Relaxed structures: Cu2Cr3TaS8

In Cu2Cr3TaS8, every Ta atom was replaced by V, Nb or Sb. Each began in the structure of Cu2Cr3TaS8, and the atoms and the lattice relaxed within its symmetry.

Cu2Cr3TaS8 (R-3m), spin-polarized, not the ground state, relaxed in r2SCAN:
{"group": "R-3m", "cell": {"a": 7.085, "c": 16.98}, "sites": [["Cr", "9d", 0, 0.5, 0.5], ["Cu", "6c", 0, 0, 0.373], ["S", "6c", 0, 0, 0.2408], ["S", "18h", 0.0134, 0.5067, 0.7529], ["Ta", "3a", 0, 0, 0]]}

Cu2Cr3TaS8 (R-3m), spin-polarized, not the ground state, relaxed in PBEsol:
{"group": "R-3m", "cell": {"a": 7.024, "c": 16.406}, "sites": [["Cr", "9d", 0, 0.5, 0.5], ["Cu", "6c", 0, 0, 0.3761], ["S", "6c", 0, 0, 0.2411], ["S", "18h", 0.0107, 0.5053, 0.7547], ["Ta", "3a", 0, 0, 0]]}

Cu2Cr3TaS8 (R-3m), spin-polarized, not the ground state, relaxed in r2SCAN+rVV10:
{"group": "R-3m", "cell": {"a": 7.059, "c": 16.904}, "sites": [["Cr", "9d", 0, 0.5, 0.5], ["Cu", "6c", 0, 0, 0.3732], ["S", "6c", 0, 0, 0.241], ["S", "18h", 0.0126, 0.5063, 0.753], ["Ta", "3a", 0, 0, 0]]}

Cu2Cr3TaS8 (R-3m), spin-polarized, not the ground state, relaxed in HSE06:
{"group": "R-3m", "cell": {"a": 7.108, "c": 17.065}, "sites": [["Cr", "9d", 0, 0.5, 0.5], ["Cu", "6c", 0, 0, 0.3721], ["S", "6c", 0, 0, 0.2393], ["S", "18h", 0.0166, 0.5083, 0.753], ["Ta", "3a", 0, 0, 0]]}

Cu2Cr3TaS8 (R-3m), spin-polarized, not the ground state, relaxed in HSE12:
{"group": "R-3m", "cell": {"a": 7.107, "c": 17.094}, "sites": [["Cr", "9d", 0, 0.5, 0.5], ["Cu", "6c", 0, 0, 0.3717], ["S", "6c", 0, 0, 0.2391], ["S", "18h", 0.0172, 0.5086, 0.7529], ["Ta", "3a", 0, 0, 0]]}

Cu2Cr3VS8 (R-3m), spin-polarized, relaxed in PBEsol:
{"group": "R-3m", "cell": {"a": 6.905, "c": 16.545}, "sites": [["Cr", "9d", 0, 0.5, 0.5], ["Cu", "6c", 0, 0, 0.3765], ["S", "6c", 0, 0, 0.2423], ["S", "18h", 0.0182, 0.5091, 0.7524], ["V", "3a", 0, 0, 0]]}

Cu2Cr3VS8 (R-3m), spin-polarized, relaxed in r2SCAN+rVV10:
{"group": "R-3m", "cell": {"a": 6.972, "c": 16.818}, "sites": [["Cr", "9d", 0, 0.5, 0.5], ["Cu", "6c", 0, 0, 0.3758], ["S", "6c", 0, 0, 0.2426], ["S", "18h", 0.018, 0.509, 0.7518], ["V", "3a", 0, 0, 0]]}

Cu2Cr3VS8 (R-3m), spin-polarized, relaxed in HSE06:
{"group": "R-3m", "cell": {"a": 7.035, "c": 16.862}, "sites": [["Cr", "9d", 0, 0.5, 0.5], ["Cu", "6c", 0, 0, 0.375], ["S", "6c", 0, 0, 0.2409], ["S", "18h", 0.0212, 0.5106, 0.7515], ["V", "3a", 0, 0, 0]]}

Cu2Cr3VS8 (R-3m), spin-polarized, relaxed in HSE12:
{"group": "R-3m", "cell": {"a": 7.039, "c": 16.869}, "sites": [["Cr", "9d", 0, 0.5, 0.5], ["Cu", "6c", 0, 0, 0.3748], ["S", "6c", 0, 0, 0.2407], ["S", "18h", 0.0216, 0.5108, 0.7514], ["V", "3a", 0, 0, 0]]}

Cu2Cr3NbS8 (R-3m), spin-polarized, relaxed in PBEsol:
{"group": "R-3m", "cell": {"a": 7.037, "c": 16.209}, "sites": [["Cr", "9d", 0, 0.5, 0.5], ["Cu", "6c", 0, 0, 0.3782], ["Nb", "3a", 0, 0, 0], ["S", "6c", 0, 0, 0.2416], ["S", "18h", 0.0093, 0.5047, 0.7557]]}

Cu2Cr3NbS8 (R-3m), spin-polarized, relaxed in r2SCAN+rVV10:
{"group": "R-3m", "cell": {"a": 7.069, "c": 16.852}, "sites": [["Cr", "9d", 0, 0.5, 0.5], ["Cu", "6c", 0, 0, 0.374], ["Nb", "3a", 0, 0, 0], ["S", "6c", 0, 0, 0.2413], ["S", "18h", 0.0114, 0.5057, 0.7535]]}

Cu2Cr3NbS8 (R-3m), spin-polarized, relaxed in HSE06:
{"group": "R-3m", "cell": {"a": 7.111, "c": 17.015}, "sites": [["Cr", "9d", 0, 0.5, 0.5], ["Cu", "6c", 0, 0, 0.3728], ["Nb", "3a", 0, 0, 0], ["S", "6c", 0, 0, 0.2395], ["S", "18h", 0.0161, 0.508, 0.7532]]}

Cu2Cr3NbS8 (R-3m), spin-polarized, relaxed in HSE12:
{"group": "R-3m", "cell": {"a": 7.109, "c": 17.049}, "sites": [["Cr", "9d", 0, 0.5, 0.5], ["Cu", "6c", 0, 0, 0.3723], ["Nb", "3a", 0, 0, 0], ["S", "6c", 0, 0, 0.2393], ["S", "18h", 0.0167, 0.5084, 0.7531]]}

Cu2Cr3SbS8 (R-3m), spin-polarized, relaxed in r2SCAN:
{"group": "R-3m", "cell": {"a": 7.042, "c": 17.6}, "sites": [["Cr", "9d", 0, 0.5, 0.5], ["Cu", "6c", 0, 0, 0.3697], ["S", "6c", 0, 0, 0.2407], ["S", "18h", 0.0092, 0.5046, 0.7567], ["Sb", "3a", 0, 0, 0]]}

Cu2Cr3SbS8 (R-3m), spin-polarized, relaxed in r2SCAN+rVV10:
{"group": "R-3m", "cell": {"a": 7.01, "c": 17.551}, "sites": [["Cr", "9d", 0, 0.5, 0.5], ["Cu", "6c", 0, 0, 0.3696], ["S", "6c", 0, 0, 0.2409], ["S", "18h", 0.0084, 0.5042, 0.7567], ["Sb", "3a", 0, 0, 0]]}

Cu2Cr3SbS8 (R-3m), spin-polarized, relaxed in HSE06:
{"group": "R-3m", "cell": {"a": 7.069, "c": 17.564}, "sites": [["Cr", "9d", 0, 0.5, 0.5], ["Cu", "6c", 0, 0, 0.369], ["S", "6c", 0, 0, 0.2391], ["S", "18h", 0.0138, 0.5069, 0.7557], ["Sb", "3a", 0, 0, 0]]}

Cu2Cr3SbS8 (R-3m), spin-polarized, relaxed in HSE12:
{"group": "R-3m", "cell": {"a": 7.069, "c": 17.553}, "sites": [["Cr", "9d", 0, 0.5, 0.5], ["Cu", "6c", 0, 0, 0.3687], ["S", "6c", 0, 0, 0.2389], ["S", "18h", 0.0148, 0.5074, 0.7553], ["Sb", "3a", 0, 0, 0]]}
